Crystal record: Zr4TiAl3 (Fmmm)

This crystal was built from Ti5Al3 (Fmmm) by replacing 80% of the Ti by Zr in an ordered pattern.

We optimised the atoms and lattice with plane-wave r2SCAN in VASP, keeping the symmetry. For comparison we relaxed it with PBEsol (VASP) and the machine-learned potential MACE-MPA-0.

Computing times, on virtual CPUs of a shared Intel Xeon server
Method | k-points | One run
r2SCAN (VASP) | 9×9×9 | not given
r2SCAN (GPAW) | 9×9×9 | 21 min on 8 CPUs
PBEsol (VASP) | 9×9×9 | not given
MACE-MPA-0 | n/a | under 1 s on 1 CPU
One run is the wall time to compute the 8-atom cell from scratch, at fixed geometry with those k-points, plus any analysis of its bands, orbitals and charges, which differs between methods.

r2SCAN tends to overstate a metal's moments. The density of states is a broadened average over interpolated bands, and can be 20% or more from the value at the Fermi level itself. The spins were started parallel, and another order may lie lower.

The crystal is orthorhombic (Fmmm). Its primitive cell in extended XYZ format, in Å:
8
Lattice="0 3.924 6.3604 3.1495 0 6.3604 3.1495 3.924 0" pbc="T T T"
Al 3.15 3.924 6.36
Al 3.15 3.924 3.111
Al 3.15 3.924 9.61
Ti 0 0 0
Zr 1.575 1.962 1.614
Zr 4.724 5.886 11.107
Zr 1.575 1.962 4.746
Zr 4.724 5.886 7.975

Property | r2SCAN | PBEsol | MACE-MPA-0
Formation energy (eV/atom) | −0.366 | −0.335 | −0.338
Spin moment per atom (μB) | 0.18 | 0.02 | n/a
Volume per atom (Å³) | 19.65 | 18.99 | 19.57
Bulk modulus (GPa) | n/a | n/a | 110
Density of states within 0.4 eV of E_F (states/eV per atom) | 0.75 | 0.99 | n/a

It has no band gap in r2SCAN, and the states at the Fermi level are mainly Zr d. The force field EAM has no result, as it relaxes the crystal to another structure.

At 0 K, MACE-MPA-0 finds no imaginary vibration in a supercell of 64 atoms.